Relaxed structures: SnGeSi2O8

Biaxial strain was applied to SnGeSi2O8 in the (010) plane. Positive strain is tensile. Indices refer to the conventional cell of the ordered crystal (Pm). The atoms and the rest of the lattice relaxed, so that the only stress is the imposed one.

SnGeSi2O8 (Pm), -2% biaxial strain in the (010) plane, relaxed in PBE (GPAW):
{"group": "Pm", "cell": {"a": 4.327, "b": 2.932, "c": 8.805, "beta": 90.15}, "sites": [["Ge", "1b", 0.5014, 0.5, 0.7318], ["O", "1a", 0.2987, 0, 0.3566], ["O", "1a", 0.3097, 0, 0.8286], ["O", "1a", 0.6803, 0, 0.1779], ["O", "1a", 0.71, 0, 0.6364], ["O", "1b", 0.1828, 0.5, 0.584], ["O", "1b", 0.2276, 0.5, 0.1172], ["O", "1b", 0.7854, 0.5, 0.8962], ["O", "1b", 0.8017, 0.5, 0.4036], ["Si", "1a", 0.9994, 0, 0.4937], ["Si", "1b", 0.5002, 0.5, 0.2668], ["Sn", "1a", 0.0027, 0, 0.0071]]}

SnGeSi2O8 (Pm), -1% biaxial strain in the (010) plane, relaxed in PBE (GPAW):
{"group": "Pm", "cell": {"a": 4.372, "b": 2.912, "c": 8.895, "beta": 90.15}, "sites": [["Ge", "1b", 0.501, 0.5, 0.7317], ["O", "1a", 0.3001, 0, 0.3565], ["O", "1a", 0.3096, 0, 0.8284], ["O", "1a", 0.68, 0, 0.1782], ["O", "1a", 0.709, 0, 0.6363], ["O", "1b", 0.1819, 0.5, 0.5836], ["O", "1b", 0.2275, 0.5, 0.1173], ["O", "1b", 0.7853, 0.5, 0.8964], ["O", "1b", 0.803, 0.5, 0.4037], ["Si", "1a", 0.9996, 0, 0.4936], ["Si", "1b", 0.5005, 0.5, 0.267], ["Sn", "1a", 0.0024, 0, 0.0072]]}

SnGeSi2O8 (Pm), +1% biaxial strain in the (010) plane, relaxed in PBE (GPAW):
{"group": "Pm", "cell": {"a": 4.46, "b": 2.876, "c": 9.075, "beta": 90.15}, "sites": [["Ge", "1b", 0.5002, 0.5, 0.7313], ["O", "1a", 0.3033, 0, 0.3562], ["O", "1a", 0.3103, 0, 0.8276], ["O", "1a", 0.6788, 0, 0.1792], ["O", "1a", 0.7066, 0, 0.6365], ["O", "1b", 0.1795, 0.5, 0.5827], ["O", "1b", 0.2268, 0.5, 0.1173], ["O", "1b", 0.7861, 0.5, 0.8971], ["O", "1b", 0.8057, 0.5, 0.4041], ["Si", "1a", 0.9999, 0, 0.4932], ["Si", "1b", 0.5008, 0.5, 0.2672], ["Sn", "1a", 0.0019, 0, 0.0077]]}

SnGeSi2O8 (Pm), +2% biaxial strain in the (010) plane, relaxed in PBE (GPAW):
{"group": "Pm", "cell": {"a": 4.504, "b": 2.86, "c": 9.165, "beta": 90.15}, "sites": [["Ge", "1b", 0.4998, 0.5, 0.731], ["O", "1a", 0.305, 0, 0.3558], ["O", "1a", 0.3111, 0, 0.8271], ["O", "1a", 0.6779, 0, 0.1798], ["O", "1a", 0.7052, 0, 0.6366], ["O", "1b", 0.1781, 0.5, 0.582], ["O", "1b", 0.2262, 0.5, 0.1172], ["O", "1b", 0.7869, 0.5, 0.8977], ["O", "1b", 0.8073, 0.5, 0.4044], ["Si", "1a", 0, 0, 0.4929], ["Si", "1b", 0.5008, 0.5, 0.2673], ["Sn", "1a", 0.0016, 0, 0.008]]}

SnGeSi2O8 (Pm), +2% biaxial strain in the (010) plane, other dimensions held, relaxed in PBE (GPAW):
{"group": "Pm", "cell": {"a": 4.504, "b": 2.893, "c": 9.165, "beta": 90.15}, "sites": [["Ge", "1b", 0.5004, 0.5, 0.7309], ["O", "1a", 0.3033, 0, 0.356], ["O", "1a", 0.3137, 0, 0.8272], ["O", "1a", 0.6764, 0, 0.1798], ["O", "1a", 0.7058, 0, 0.6365], ["O", "1b", 0.178, 0.5, 0.5821], ["O", "1b", 0.2251, 0.5, 0.1172], ["O", "1b", 0.7896, 0.5, 0.8977], ["O", "1b", 0.8059, 0.5, 0.4042], ["Si", "1a", 0.9997, 0, 0.4929], ["Si", "1b", 0.5003, 0.5, 0.2674], ["Sn", "1a", 0.0018, 0, 0.0081]]}
